Crystal record: Sm2Co14Ga3B2 (C2/m)

The starting structure is that of Er2Fe14Ga3C2 (C2/m), with Er replaced by Sm, Fe replaced by Co, and C replaced by B.

Method
VASP relaxed the atoms and the lattice in PBE, with PBE PAW potentials (B, Co, Ga_d, Sm_3), a 520 eV cutoff, Gaussian smearing of 0.1 eV and 4×4×4 k-points along the computed cell's own vectors. The spins are collinear and spin–orbit coupling is left out, so no moment has an orbital part. An atom's moment is the part within a sphere round it, so the atoms' moments needn't add up to the cell's. In a test, such moments on V to Ni lay typically 0.2 to 0.4 μB from measured ordered moments. In a test, a search of spin orders like the one below ended with antiparallel spins for three in four known antiferromagnets, and with parallel ones for seven in eight ferromagnets.

Computing times, on virtual CPUs of a shared server
Method | k-points | Work | Runs | Total CPU time
PBE (VASP) | 4×4×4 | 1 cell of 21 atoms, relaxed | 4 | 8.4 h
A total includes any relaxation, mostly from another method's geometry, and further runs for band edges, spin states, other properties or references, whose cells and meshes can differ.

The 4f electrons of Sm are frozen in the core, as in Sm³⁺, so no computed moment includes theirs. By Hund's rules the free ion has 0.71 μB, from spin and orbit together, and a crystal's field can lower that. The PBE formation energy is against the pure elements, each relaxed by the same method, and has no fitted corrections. In a test on known compounds, such values lay typically 0.05 eV per atom from measured enthalpies, and over 0.18 in one case of ten. It doesn't show whether the crystal is stable against other compounds.

Structure
The crystal is monoclinic (C2/m). Its 21-atom cell in JSON:
{"lattice_angstrom": [[4.8263, -4.316, -0.0184], [4.8263, 4.316, -0.0184], [-0.9661, 0.0, 6.3689]], "species": ["B", "B", "Co", "Co", "Co", "Co", "Co", "Co", "Co", "Co", "Co", "Co", "Co", "Co", "Co", "Co", "Ga", "Ga", "Ga", "Sm", "Sm"], "fractional": [[0.0, 0.5, 0.5], [0.5, 0.0, 0.5], [0.0925, 0.0925, 0.9082], [0.9075, 0.9075, 0.0918], [0.6533, 0.6533, 0.8465], [0.1552, 0.6545, 0.3425], [0.6545, 0.1552, 0.3425], [0.3467, 0.3467, 0.1535], [0.8448, 0.3455, 0.6575], [0.3455, 0.8448, 0.6575], [0.2858, 0.7142, 0.0], [0.9989, 0.2795, 0.2772], [0.7205, 0.0011, 0.7228], [0.0011, 0.7205, 0.7228], [0.2795, 0.9989, 0.2772], [0.7142, 0.2858, 0.0], [0.0, 0.0, 0.5], [0.5, 0.0, 0.0], [0.0, 0.5, 0.0], [0.356, 0.356, 0.6745], [0.644, 0.644, 0.3255]]}

Spin moments in μB, without the 4f electrons of Sm, in the same order of atoms:
PBE: −0.08 −0.08 1.52 1.52 1.38 0.93 0.93 1.38 0.93 0.93 1.28 0.81 0.81 0.81 0.81 1.28 −0.05 −0.06 −0.06 −0.15 −0.15

Results
Property | Method and value
Net spin moment of the 21-atom cell, without the 4f electrons of Sm | PBE gives 14.09 μB
Formation energy | PBE gives −0.153 eV/atom
Volume | PBE gives 12.63 Å³ per atom

In PBE the state given has parallel spins, and no gap or one of under 0.1 eV. Its spins started with sizes of 2.5 μB on Co. The crystal was first relaxed from a start with parallel spins, and two other patterns of signs were then tried at that geometry. The first state is the one given. The nearest other had antiparallel spins that cancel, and lay 61 meV per atom of Co above it. An order that wasn't tried may lie lower. The relaxation kept the symmetry of the atoms and their starting spins. Any distortions of under 0.02 Å were then averaged out.